Crystal record: MgCd2CuO4 (P3m1)

This crystal was built from MgCd2ZnO4 (P3m1; itself made from ZnO by substitution) by replacing Zn by Cu.

How was it computed?
Structure relaxed by PBE in our DFT code. Also run on that structure: PBEsol+U (VASP; U = 3.32 eV on Co d, U = 4 eV on Cu d, U = 7.5 eV on Zn d). Relaxed separately: the machine-learned potential MACE-MPA-0.

Computing times, on virtual CPUs of a shared Intel Xeon (Granite Rapids) server
Method | k-points | One run
PBE (our DFT code) | 13×13×4 | 3.2 min on 2 CPUs
PBEsol+U (VASP) | 13×13×4 | not given
r2SCAN (our DFT code) | 13×13×4 | 2.7 min on 4 CPUs
MACE-MPA-0 | n/a | under 1 s on 1 CPU
One run is the wall time to compute the 8-atom cell from scratch, at fixed geometry with those k-points, plus any analysis of its bands, orbitals and charges, which differs between methods.

PBE often misses the gap of magnetic compounds like this one. Bulk MgCd2CuO4 was computed with parallel spins. At its relaxed geometry under PBE, the lower of two antiparallel starts ends within 15 meV per magnetic atom, so the true order is left open.

What does the calculation predict?
Formation energy (eV/atom): PBE gives −1.182
Spin moment per atom (μB): PBE gives 0.08, PBEsol+U gives 0.13
Volume per atom (Å³): PBE gives 14.32, MACE-MPA-0 gives 14.38
Bulk modulus (GPa): MACE-MPA-0 gives 94

It has no band gap in PBE, and the states at the Fermi level are mainly Cu d and O p.

What is known of its stability?
At 0 K, MACE-MPA-0 finds no imaginary vibration in a supercell of 32 atoms.

Where are the atoms?
data_MgCd2CuO4
_symmetry_space_group_name_H-M 'P3m1'
_symmetry_Int_Tables_number 156
_cell_length_a 3.428
_cell_length_b 3.428
_cell_length_c 11.258
_cell_angle_alpha 90
_cell_angle_beta 90
_cell_angle_gamma 120
loop_
_atom_site_label
_atom_site_fract_x
_atom_site_fract_y
_atom_site_fract_z
O1 0.3333 0.6667 0.4231
O2 0 0 0.2059
O3 0.3333 0.6667 0.9248
O4 0 0 0.7005
Mg1 0.3333 0.6667 0.7496
Cu1 0.3333 0.6667 0.2478
Cd1 0 0 0.0066
Cd2 0 0 0.5024